Relaxed structures from a DFT study of B on O's site in SnO2 (P42/mnm)

They can include metastable forms and reference structures, such as a clean host or a free molecule. Learned potentials proposed many of the starting structures, and made any amorphous part.

A periodic cell (BO47Sn24, charge -1), relaxed in r2SCAN:
72
Lattice="9.5187 0 0 0 9.5187 0 0 0 9.6027" pbc="T T T"
O 3.908 0.931 1.603
Sn 2.405 2.41 1.617
Sn 7.145 2.378 1.608
O 0.935 3.916 1.608
O 5.737 3.875 1.609
O 3.874 5.732 1.61
O 8.572 5.686 1.601
Sn 2.38 7.144 1.609
Sn 7.129 7.129 1.619
O 5.689 8.576 1.601
O 8.467 0.837 1.661
O 0.848 8.477 1.659
Sn 0.004 0.003 3.205
Sn 4.77 0.005 3.201
O 6.183 1.496 3.213
O 3.313 3.309 3.207
O 8.08 3.303 3.204
Sn 0.004 4.773 3.203
Sn 4.766 4.763 3.199
O 1.492 6.188 3.214
O 6.213 6.213 3.215
O 8.057 8.047 3.212
O 3.306 8.077 3.205
O 1.449 1.452 3.251
O 3.846 0.927 4.798
O 8.561 0.897 4.799
Sn 2.37 2.368 4.799
Sn 7.146 2.383 4.798
O 0.931 3.847 4.799
O 5.693 3.847 4.799
O 3.846 5.688 4.799
O 8.594 5.682 4.801
Sn 2.384 7.145 4.799
Sn 7.144 7.141 4.799
O 0.902 8.563 4.799
O 5.688 8.596 4.796
O 1.45 1.45 6.346
Sn 0.004 0.002 6.393
Sn 4.775 0.002 6.393
O 6.185 1.495 6.383
O 3.313 3.309 6.39
O 8.082 3.301 6.393
Sn 0.006 4.769 6.396
Sn 4.766 4.764 6.398
O 1.493 6.187 6.385
O 6.212 6.215 6.383
O 8.054 8.049 6.386
O 3.308 8.075 6.393
O 8.469 0.838 7.938
O 0.844 8.474 7.94
O 3.912 0.929 7.99
Sn 2.41 2.404 7.98
Sn 7.145 2.379 7.988
O 0.936 3.912 7.994
O 5.737 3.875 7.987
O 3.872 5.731 7.989
O 8.573 5.683 7.997
Sn 2.38 7.144 7.989
Sn 7.131 7.128 7.979
O 5.691 8.575 7.996
Sn 4.792 0.002 9.599
B 1.401 1.413 9.6
O 6.224 1.476 9.599
O 8.131 3.255 9.6
O 3.394 3.385 9.6
Sn 0.004 4.791 9.601
Sn 4.79 4.788 9.6
O 1.474 6.228 9.601
O 6.223 6.225 9.6
O 8.025 8.018 9.601
O 3.262 8.123 9.6
Sn 9.428 9.429 9.601

A periodic cell (BO47Sn24, charge +1), relaxed in r2SCAN:
72
Lattice="9.5187 0 0 0 9.5187 0 0 0 9.6027" pbc="T T T"
O 6.362 1.36 -0.001
O 1.488 6.146 0.017
Sn 2.741 2.286 1.401
O 4.109 0.885 1.54
O 9.036 1.375 1.625
Sn 7.107 2.444 1.578
O 5.612 3.796 1.554
O 3.871 5.696 1.567
O 8.65 5.728 1.59
Sn 2.407 7.136 1.58
Sn 7.182 7.127 1.551
O 5.696 8.479 1.572
O 0.965 8.659 1.604
O 0.6 3.63 1.781
B 0.627 2.212 2.065
O 6.327 1.36 3.129
O 3.304 3.281 3.133
O 7.954 3.386 3.225
Sn 4.766 4.755 3.177
O 1.463 6.2 3.161
O 6.265 6.162 3.166
O 3.312 8.066 3.176
O 8.021 8.057 3.167
Sn 9.498 9.395 3.234
Sn 4.833 9.452 3.181
O 1.047 1.67 3.346
Sn 9.434 4.85 3.281
O 3.822 0.933 4.7
O 8.495 0.817 4.767
Sn 7.124 2.345 4.783
Sn 2.399 2.449 4.777
O 5.627 3.762 4.77
O 0.939 3.902 4.802
O 3.849 5.651 4.776
Sn 2.408 7.099 4.781
Sn 7.083 7.107 4.803
O 0.947 8.54 4.766
O 5.667 8.568 4.797
O 8.593 5.743 4.86
O 1.442 1.409 6.263
O 8.053 8.05 6.35
Sn 9.502 9.486 6.333
Sn 4.719 0.014 6.362
O 6.183 1.446 6.375
O 3.265 3.269 6.436
O 8.063 3.297 6.362
Sn 0.013 4.741 6.42
Sn 4.761 4.703 6.389
O 1.504 6.152 6.382
O 6.224 6.164 6.4
O 3.307 8.057 6.362
O 8.606 0.928 7.905
O 0.921 8.478 7.867
O 5.711 8.547 7.923
O 3.88 0.887 8.017
Sn 2.262 2.225 7.985
Sn 7.153 2.359 7.964
O 0.866 3.782 8.046
O 5.714 3.813 7.982
O 3.893 5.716 7.964
O 8.634 5.718 7.994
Sn 2.406 7.093 7.968
Sn 7.199 7.161 7.97
Sn 0.211 0.051 9.446
O 3.349 3.361 9.443
Sn 4.8 4.801 9.546
Sn 4.885 9.413 9.54
O 8.014 3.358 9.578
Sn 9.483 4.773 9.594
O 6.294 6.205 9.561
O 3.282 8.081 9.571
O 8.128 8.171 9.6

A periodic cell (BO47Sn24, charge +3), relaxed in r2SCAN:
72
Lattice="9.5187 0 0 0 9.5187 0 0 0 9.6027" pbc="T T T"
Sn 4.826 0.014 0.001
O 6.22 1.529 0
Sn 4.906 4.847 0.001
Sn 9.394 5.405 0.004
O 6.265 6.316 0.001
O 1.56 6.354 0
O 8.326 7.741 0.001
O 3.478 8.008 0
Sn 0.001 9.414 0
O 0.81 3.789 1.208
Sn 2.582 2.463 1.548
O 8.52 0.764 1.585
O 3.838 0.866 1.585
Sn 7.168 2.311 1.628
O 5.764 3.836 1.564
O 3.827 5.583 1.568
Sn 2.512 7.188 1.62
O 1.067 8.666 1.585
O 5.786 8.69 1.601
O 8.464 5.625 1.71
Sn 7.132 7.208 1.668
O 1.473 1.58 3.102
O 1.474 6.163 3.128
Sn 0.086 0.027 3.197
Sn 4.794 0.002 3.227
O 6.196 1.5 3.22
O 8.17 3.218 3.171
O 3.366 3.322 3.216
Sn 0.007 4.726 3.216
Sn 4.821 4.76 3.214
O 6.186 6.28 3.214
O 3.398 8.008 3.233
O 8.18 8.033 3.216
O 3.817 0.898 4.804
O 8.667 0.924 4.801
Sn 2.4 2.366 4.798
Sn 7.19 2.358 4.802
O 0.982 3.853 4.799
O 5.801 3.879 4.802
O 3.839 5.638 4.802
O 8.59 5.631 4.805
Sn 2.393 7.075 4.802
Sn 7.192 7.155 4.803
O 1.044 8.631 4.801
O 5.779 8.651 4.802
Sn 0.084 0.025 6.404
Sn 4.795 0 6.378
O 6.193 1.5 6.384
O 8.172 3.216 6.431
O 3.356 3.328 6.387
Sn 0.013 4.722 6.391
Sn 4.819 4.759 6.391
O 6.186 6.279 6.392
O 3.401 8.004 6.372
O 8.179 8.031 6.39
O 1.471 1.575 6.494
O 1.474 6.165 6.475
O 8.467 5.622 7.897
Sn 7.132 7.206 7.938
O 8.521 0.765 8.017
O 3.836 0.863 8.021
Sn 7.167 2.311 7.974
Sn 2.573 2.455 8.048
O 5.768 3.84 8.039
O 3.823 5.578 8.038
Sn 2.511 7.188 7.983
O 1.067 8.666 8.017
O 5.788 8.691 8.005
O 0.816 3.784 8.379
O 1.048 1.718 9.6
B 0.315 2.983 9.6
O 8.371 3.115 9.599

A periodic cell (BO47Sn24, atomic moments summing to 0.8 μB), relaxed in r2SCAN:
72
Lattice="9.5187 0 0 0 9.5187 0 0 0 9.6027" pbc="T T T"
O 3.86 0.928 1.589
Sn 7.136 2.377 1.607
Sn 2.47 2.472 1.629
O 0.932 3.866 1.591
O 5.718 3.866 1.607
O 3.864 5.713 1.608
O 8.578 5.676 1.604
Sn 2.379 7.135 1.607
Sn 7.126 7.126 1.627
O 0.863 8.497 1.647
O 5.679 8.582 1.605
O 8.489 0.853 1.65
Sn 0.009 0.008 3.201
O 1.47 1.466 3.193
O 6.174 1.487 3.209
O 3.33 3.325 3.234
O 8.076 3.293 3.201
Sn 4.781 4.779 3.208
Sn 9.517 4.759 3.204
O 1.484 6.179 3.209
O 6.221 6.223 3.218
O 3.297 8.072 3.201
O 8.065 8.057 3.205
Sn 4.758 9.517 3.204
O 3.826 0.92 4.8
O 8.592 0.92 4.799
Sn 2.361 2.36 4.798
Sn 7.14 2.378 4.799
O 0.925 3.828 4.798
O 5.707 3.857 4.799
O 3.855 5.703 4.799
O 8.598 5.681 4.8
Sn 2.38 7.138 4.799
Sn 7.158 7.157 4.799
O 0.924 8.593 4.799
O 5.686 8.6 4.798
Sn 0.01 0.008 6.397
O 1.465 1.472 6.404
O 6.176 1.486 6.388
O 3.33 3.325 6.363
O 8.077 3.292 6.397
Sn 0 4.756 6.394
Sn 4.782 4.78 6.391
O 1.485 6.176 6.389
O 6.222 6.224 6.38
O 3.298 8.072 6.397
O 8.063 8.059 6.393
Sn 4.761 9.515 6.394
O 8.491 0.856 7.948
O 3.864 0.927 8.007
Sn 7.135 2.376 7.99
Sn 2.474 2.469 7.968
O 0.933 3.862 8.008
O 5.718 3.866 7.99
O 3.864 5.712 7.991
O 8.58 5.675 7.993
Sn 2.378 7.134 7.991
Sn 7.128 7.125 7.971
O 0.86 8.495 7.95
O 5.681 8.581 7.993
B 1.374 1.387 9.599
O 6.21 1.469 9.6
O 8.118 3.254 9.6
O 3.392 3.385 9.6
Sn 4.807 4.806 9.6
Sn 9.506 4.786 9.6
O 1.467 6.212 9.601
O 6.23 6.232 9.6
O 8.009 8.003 9.6
O 3.262 8.11 9.6
Sn 9.397 9.398 9.6
Sn 4.786 9.505 9.6

A periodic cell (BO47Sn24, charge +5), relaxed in r2SCAN:
72
Lattice="9.5187 0 0 0 9.5187 0 0 0 9.6027" pbc="T T T"
Sn 0.164 9.143 0.03
B 9.49 2.29 0.672
O 8.799 1.181 1.429
O 0.687 3.402 1.377
O 5.646 3.812 1.538
O 8.581 5.618 1.534
O 3.868 0.908 1.558
Sn 6.951 2.317 1.646
O 3.843 5.637 1.588
Sn 2.438 7.08 1.597
Sn 7.093 7.132 1.577
O 5.659 8.591 1.563
Sn 2.572 2.411 1.673
O 0.997 8.572 1.676
O 1.502 1.461 3.148
O 1.455 6.06 3.103
O 8.06 8.137 3.102
Sn 0.033 0.036 3.171
O 6.225 1.351 3.224
O 8.01 3.248 3.151
O 3.31 3.374 3.234
Sn 9.406 4.743 3.202
Sn 4.818 4.769 3.21
O 6.258 6.203 3.176
O 3.305 7.991 3.182
Sn 4.725 9.448 3.206
Sn 2.371 7.028 4.741
O 0.958 8.508 4.652
O 3.811 0.935 4.778
O 8.643 0.913 4.761
Sn 7.146 2.327 4.811
Sn 2.36 2.395 4.796
O 0.85 3.794 4.751
O 5.719 3.796 4.81
O 3.855 5.662 4.774
O 8.553 5.693 4.79
Sn 7.141 7.192 4.764
O 5.666 8.588 4.798
Sn 0.133 9.388 6.207
O 6.209 6.227 6.341
O 3.233 8.07 6.336
O 6.263 1.366 6.432
O 1.364 1.472 6.414
O 3.299 3.309 6.373
Sn 9.497 4.745 6.36
Sn 4.757 4.777 6.358
O 1.399 6.231 6.372
O 8.061 8.15 6.413
Sn 4.697 9.504 6.375
O 8.131 3.16 6.469
Sn 2.366 2.43 7.946
O 8.492 5.648 7.94
Sn 2.425 7.111 7.928
Sn 7.062 7.131 7.937
O 0.918 8.644 7.905
O 3.768 0.934 8.016
Sn 6.977 2.453 7.963
O 0.952 3.913 7.984
O 5.664 3.897 8.016
O 3.817 5.657 7.974
O 5.619 8.571 7.965
O 6.303 1.392 9.544
O 0.992 1.551 9.491
Sn 9.512 4.906 9.494
O 8.011 8.119 9.545
O 8.362 3.008 9.574
O 3.234 3.286 9.596
Sn 4.72 4.804 9.583
O 6.219 6.215 9.577
O 1.389 6.337 9.57
O 3.213 8.087 9.568
Sn 4.736 9.463 9.56

A periodic cell (BO47Sn24, charge +4, atomic moments summing to 0.7 μB), relaxed in r2SCAN:
72
Lattice="9.5187 0 0 0 9.5187 0 0 0 9.6027" pbc="T T T"
O 8.381 3.044 0.014
B 9.506 2.334 0.724
O 0.696 3.449 1.431
O 8.803 1.225 1.464
O 5.638 3.818 1.549
O 8.585 5.629 1.536
O 3.868 0.9 1.558
Sn 6.953 2.332 1.649
O 3.835 5.651 1.579
Sn 2.414 7.105 1.582
Sn 7.091 7.119 1.575
O 0.936 8.587 1.581
O 5.654 8.575 1.57
Sn 2.561 2.391 1.658
O 1.513 1.437 3.149
O 1.442 6.099 3.107
O 8.06 8.125 3.104
Sn 0.053 0.002 3.175
O 6.215 1.353 3.214
O 7.994 3.278 3.154
O 3.298 3.367 3.221
Sn 9.42 4.743 3.194
Sn 4.793 4.781 3.204
O 6.25 6.2 3.178
O 3.263 8.024 3.177
Sn 4.724 9.446 3.203
O 8.633 0.919 4.739
O 0.864 3.797 4.739
O 0.93 8.534 4.729
O 3.812 0.931 4.774
Sn 7.142 2.33 4.796
Sn 2.359 2.385 4.792
O 5.702 3.79 4.784
O 3.844 5.664 4.782
O 8.563 5.695 4.78
Sn 2.356 7.051 4.752
Sn 7.143 7.185 4.764
O 5.659 8.577 4.79
O 6.207 6.206 6.336
O 3.267 8.049 6.336
Sn 0.051 9.454 6.29
O 6.243 1.371 6.398
O 1.379 1.489 6.415
O 8.121 3.189 6.427
O 3.307 3.301 6.37
Sn 4.779 4.742 6.361
Sn 9.5 4.741 6.351
O 1.42 6.204 6.373
O 8.039 8.116 6.406
Sn 4.698 9.506 6.373
Sn 2.37 2.434 7.949
O 8.5 5.652 7.931
Sn 2.436 7.103 7.93
Sn 7.051 7.116 7.936
O 0.968 8.61 7.91
O 3.765 0.927 8.019
Sn 7.065 2.364 7.955
O 5.71 3.833 8.018
O 0.94 3.901 7.982
O 3.837 5.64 7.963
O 5.63 8.579 7.962
Sn 9.508 4.916 9.49
Sn 0.053 9.248 9.539
O 6.293 1.392 9.573
O 1.056 1.615 9.576
O 3.249 3.287 9.594
Sn 4.729 4.781 9.572
O 6.212 6.191 9.573
O 1.434 6.281 9.566
O 3.255 8.062 9.566
O 7.99 8.064 9.551
Sn 4.746 9.464 9.562

A periodic cell (BO47Sn24, charge +3), relaxed in r2SCAN:
72
Lattice="9.5187 0 0 0 9.5187 0 0 0 9.6027" pbc="T T T"
O 1.464 6.124 0.033
O 8.115 8.134 0.033
Sn 2.517 2.268 1.397
Sn 6.965 2.347 1.492
O 3.924 0.854 1.562
O 5.663 3.837 1.566
O 8.62 5.644 1.603
O 3.868 5.672 1.568
Sn 2.433 7.121 1.576
Sn 7.138 7.104 1.576
O 0.978 8.643 1.615
O 5.716 8.555 1.581
O 8.816 1.253 1.667
O 0.691 3.481 1.672
B 9.515 2.368 2.396
O 6.271 1.424 3.149
O 1.092 1.646 3.122
O 8.396 3.074 3.099
O 3.259 3.239 3.069
Sn 4.748 4.736 3.167
O 1.493 6.236 3.173
O 6.237 6.174 3.182
O 3.319 8.041 3.187
O 8.059 8.006 3.178
Sn 4.79 9.461 3.184
Sn 0.009 4.92 3.256
Sn 0.024 9.318 3.271
O 3.79 0.915 4.72
O 5.752 3.784 4.714
O 8.593 0.829 4.781
Sn 7.151 2.279 4.796
Sn 2.401 2.434 4.755
O 0.956 3.889 4.765
O 3.86 5.614 4.774
O 8.549 5.668 4.823
Sn 2.454 7.098 4.812
Sn 7.097 7.127 4.811
O 1.015 8.571 4.828
O 5.687 8.602 4.792
O 1.469 1.482 6.333
O 8.092 3.253 6.338
O 6.212 1.412 6.385
O 3.344 3.297 6.356
Sn 0.006 4.73 6.402
Sn 4.832 4.723 6.367
O 1.466 6.175 6.385
O 6.245 6.196 6.405
O 3.32 8.032 6.399
O 8.105 8.064 6.377
Sn 0.047 9.512 6.405
Sn 4.72 9.513 6.377
Sn 2.42 2.39 7.938
O 3.868 5.67 7.944
O 5.696 8.56 7.946
O 3.818 0.891 8.009
O 8.704 0.977 8.017
Sn 7.164 2.355 7.952
O 0.88 3.755 8.027
O 5.707 3.794 7.975
O 8.616 5.691 7.984
Sn 2.39 7.072 7.987
Sn 7.193 7.174 7.981
O 0.993 8.589 7.993
O 6.261 1.342 9.525
O 3.321 3.374 9.514
Sn 4.801 4.811 9.538
Sn 4.797 9.411 9.55
Sn 0.115 0.011 9.573
O 7.996 3.308 9.591
Sn 9.461 4.739 9.57
O 6.285 6.21 9.563
O 3.294 8.027 9.575

A periodic cell (BO95Sn48, charge +3), relaxed in r2SCAN:
144
Lattice="-9.5187 -9.5187 0 9.5187 -9.5187 0 0 -9.5187 9.6027" pbc="T T T"
O -1.54 -15.726 0.003
O 1.451 -12.927 0.041
O -3.291 -12.839 -0.001
O -6.232 -10.962 0.007
O -1.444 -11.006 0.002
O 8.088 -10.856 0.05
Sn 0.002 -9.531 0.017
O -3.307 -8.079 0
O 1.453 -8.071 0.003
O -1.456 -6.208 0.011
Sn -0.006 -4.748 0.016
O 1.433 -3.267 0.01
Sn 2.488 -16.757 1.433
Sn -2.585 -16.664 1.521
O -3.849 -15.15 1.605
O -0.925 -13.399 1.62
O 3.832 -13.363 1.587
O -5.68 -13.34 1.598
Sn -7.133 -11.905 1.606
Sn -2.382 -11.897 1.603
Sn 2.396 -11.892 1.589
Sn 7.117 -11.909 1.591
O -3.829 -10.471 1.609
O 0.925 -10.467 1.604
O -8.577 -10.363 1.64
O 5.684 -10.431 1.592
O -5.657 -8.671 1.595
O -0.931 -8.613 1.606
O 3.868 -8.573 1.587
Sn -2.38 -7.15 1.597
Sn 2.377 -7.13 1.588
O -3.862 -5.706 1.579
O 0.93 -5.665 1.605
O -0.927 -3.81 1.604
O -0.741 -17.756 1.695
O 0.666 -15.548 1.697
B -0.035 -16.65 2.429
O -1.147 -15.936 3.136
O 3.215 -15.792 3.106
O -1.514 -20.503 3.191
O -3.265 -17.58 3.185
O 1.048 -17.378 3.161
O -6.193 -15.725 3.182
Sn -4.771 -14.25 3.206
Sn 4.735 -14.307 3.179
O -8.089 -12.79 3.209
O -3.284 -12.829 3.21
O 1.496 -12.818 3.187
O 6.188 -12.836 3.19
O -6.228 -10.975 3.21
O -1.431 -11.006 3.211
O 3.309 -10.979 3.195
Sn -4.746 -9.545 3.21
Sn 0.009 -9.517 3.2
Sn 4.748 -9.53 3.196
O -3.322 -8.074 3.19
O 1.473 -8.069 3.183
O -1.472 -6.211 3.19
Sn -0.013 -4.761 3.199
Sn -0.016 -19.222 3.298
Sn -0.012 -14.093 3.283
O -3.83 -19.952 4.795
O -0.961 -18.195 4.817
O -5.66 -18.094 4.789
O 3.738 -18.119 4.753
Sn -2.387 -16.729 4.845
Sn 2.364 -16.591 4.807
O -3.746 -15.198 4.756
O 5.635 -15.237 4.779
O 0.924 -15.129 4.8
O -5.651 -13.362 4.814
O 3.801 -13.392 4.78
O 8.582 -13.352 4.793
Sn -7.114 -11.933 4.82
Sn -2.404 -11.856 4.82
Sn 2.404 -11.882 4.812
Sn 7.093 -11.936 4.811
O -3.866 -10.43 4.819
O 0.939 -10.441 4.795
O -0.923 -8.589 4.789
Sn -2.393 -7.148 4.777
Sn 2.393 -7.128 4.765
O 0.931 -5.682 4.788
O 0.975 -19.966 4.857
O -0.985 -13.35 4.855
Sn -0.011 -23.82 6.378
O 1.455 -22.386 6.405
O -1.454 -20.517 6.391
O 3.289 -20.508 6.415
Sn 0 -19.055 6.448
Sn -4.771 -19.04 6.397
Sn 4.704 -19.022 6.399
O -3.318 -17.59 6.436
O 1.417 -17.551 6.374
O 6.188 -17.591 6.376
O -1.432 -15.763 6.39
O -6.173 -15.72 6.361
O 3.286 -15.728 6.407
O 8.043 -15.736 6.375
Sn -4.696 -14.276 6.397
Sn -0.01 -14.265 6.446
Sn 4.748 -14.29 6.39
O -3.281 -12.796 6.42
O 1.436 -12.799 6.399
O 6.193 -12.842 6.407
O 3.313 -10.974 6.406
O -1.441 -10.93 6.407
Sn 0.017 -9.489 6.38
O 1.479 -8.045 6.378
Sn -7.092 -16.618 7.934
O 0.87 -24.789 8.034
O -0.938 -22.891 7.977
O 3.85 -22.88 7.984
Sn 2.362 -21.469 8.003
Sn -2.38 -21.426 7.994
O -3.834 -19.98 7.982
O 0.922 -19.998 8.026
O 5.67 -19.95 7.986
O -5.706 -18.129 8.03
O -0.924 -18.128 8.022
O 3.802 -18.112 7.999
O 8.66 -18.041 8.018
Sn -2.362 -16.661 8.023
Sn 2.355 -16.657 8.006
Sn 7.118 -16.659 7.955
O -3.807 -15.202 7.998
O 0.917 -15.19 8.02
O 5.66 -15.214 8
O -0.925 -13.316 8.027
O 3.823 -13.346 7.984
Sn 2.379 -11.9 8.003
Sn -2.35 -11.83 8.011
O 0.973 -10.391 7.989
O 3.298 -25.185 9.538
O 6.219 -17.651 9.546
Sn -0.083 -23.805 9.574
O 3.286 -20.527 9.586
Sn -4.714 -19.092 9.59
Sn 4.722 -19.072 9.581
Sn -9.421 -18.986 9.581
O 3.305 -15.726 9.596
Sn -4.718 -14.238 9.582
Sn 4.73 -14.248 9.579
O -3.283 -12.781 9.582

A periodic cell (BO95Sn48, charge +5), relaxed in r2SCAN:
144
Lattice="-9.5187 -9.5187 0 9.5187 -9.5187 0 0 -9.5187 9.6027" pbc="T T T"
O 3.23 -15.772 0.015
Sn -4.797 -14.227 0.008
O 1.508 -12.839 0
O 6.226 -12.804 0.008
O -6.305 -10.918 0.002
O -3.332 -8.065 0.003
O 1.482 -8.069 0.001
O -1.473 -6.195 0.003
O 3.326 -6.194 0.002
Sn -0.017 -4.744 0.003
O 1.357 -3.147 0.004
Sn 0.187 -0.389 0.084
B -0.02 -16.756 0.703
O 0.708 -15.652 1.4
O -0.712 -17.842 1.482
O -3.823 -15.179 1.565
O -0.922 -13.465 1.565
O -5.664 -13.355 1.617
O 3.844 -13.394 1.6
Sn -7.083 -11.936 1.641
Sn -2.385 -11.903 1.586
Sn 2.41 -11.911 1.591
Sn 7.116 -11.888 1.615
O -3.854 -10.465 1.591
O 0.941 -10.479 1.56
O 5.702 -10.409 1.596
O -5.7 -8.644 1.596
O -0.932 -8.611 1.551
O 3.897 -8.553 1.593
Sn -2.372 -7.15 1.59
Sn 2.383 -7.123 1.589
O -3.864 -5.721 1.599
O 0.942 -5.638 1.584
O -0.922 -3.779 1.595
Sn -2.556 -16.701 1.678
Sn 2.584 -16.622 1.711
O -8.508 -10.422 1.754
O 1.467 -12.96 3.127
Sn 0.003 -9.528 3.105
O -1.449 -20.382 3.16
O 1.514 -17.557 3.206
O -1.492 -15.771 3.185
O -6.2 -15.73 3.185
Sn -4.753 -14.277 3.225
Sn -0.086 -14.288 3.247
Sn 4.838 -14.264 3.21
O -3.272 -12.854 3.186
O -8.057 -12.819 3.215
O 6.242 -12.789 3.217
O -6.188 -10.981 3.225
O -1.436 -11.008 3.173
O 3.309 -11.029 3.188
Sn 4.718 -9.551 3.213
Sn -4.729 -9.545 3.218
O -3.291 -8.079 3.195
O 1.457 -8.071 3.17
O -1.448 -6.218 3.189
Sn -0.006 -4.743 3.183
Sn 0.059 -18.997 3.305
O -3.291 -17.656 3.256
O 3.317 -15.659 3.275
O 0.961 -10.533 4.646
Sn -2.359 -21.364 4.804
O 0.955 -19.948 4.847
O -0.893 -18.073 4.833
O 3.88 -18.082 4.809
O -3.831 -15.219 4.803
O 0.892 -15.223 4.791
O 5.733 -15.218 4.835
O -5.673 -13.359 4.813
O 3.866 -13.364 4.783
O -0.934 -13.339 4.829
O 8.578 -13.347 4.79
Sn 2.391 -11.987 4.76
Sn -7.126 -11.908 4.815
Sn -2.382 -11.889 4.789
O -3.808 -10.438 4.814
O 5.66 -10.441 4.81
O -0.889 -8.634 4.751
O 3.783 -8.607 4.798
Sn -2.34 -7.167 4.781
Sn 2.36 -7.129 4.763
O 0.901 -5.693 4.782
Sn -2.391 -16.669 4.854
Sn 2.4 -16.644 4.859
Sn 0.124 -9.646 6.193
Sn 0.01 -23.784 6.362
O 1.455 -22.337 6.412
O -1.446 -20.475 6.41
O 3.331 -20.498 6.4
Sn -4.805 -19.028 6.397
Sn 0.021 -19.032 6.44
Sn 4.762 -19.048 6.405
O 6.332 -17.667 6.431
O -3.337 -17.588 6.43
O 1.475 -17.57 6.431
O -6.23 -15.747 6.367
O -1.469 -15.728 6.429
O 3.327 -15.702 6.431
Sn -4.754 -14.289 6.402
Sn -0.009 -14.29 6.423
Sn 4.767 -14.241 6.383
O -3.298 -12.818 6.384
O 1.431 -12.81 6.389
O 6.213 -12.8 6.388
O 3.241 -10.96 6.373
O -1.448 -10.902 6.428
O 1.356 -8.049 6.413
O 8.151 -15.854 6.465
O 0.9 -10.375 7.921
O 0.944 -24.675 7.992
O -1.014 -22.934 7.956
O 3.828 -22.905 8.007
Sn -2.409 -21.389 7.987
Sn 2.418 -21.41 7.986
O -3.892 -19.969 7.99
O 0.95 -19.978 8.007
O 5.701 -19.955 8.008
O -5.796 -18.137 8.034
O -0.925 -18.118 8.013
O 3.904 -18.061 8.005
Sn -2.386 -16.669 8.021
Sn -7.144 -16.613 7.95
Sn 2.389 -16.64 8.023
Sn 6.998 -16.56 7.968
O -3.862 -15.221 8.01
O 0.947 -15.16 8.022
O 5.697 -15.115 8.03
O -0.917 -13.308 8.007
O 3.839 -13.338 7.998
Sn -2.414 -11.922 7.983
Sn 2.405 -11.921 7.976
O 0.981 -27.021 9.508
Sn 0.017 -23.648 9.513
O -1.133 -25.543 9.593
O -3.3 -22.348 9.597
O -1.423 -20.547 9.589
O 3.327 -20.514 9.597
O 8.007 -20.385 9.585
Sn -4.753 -19.054 9.594
Sn 4.744 -19.057 9.596
Sn 0.021 -19.049 9.58
O 6.333 -17.615 9.564
Sn -4.743 -14.277 9.6
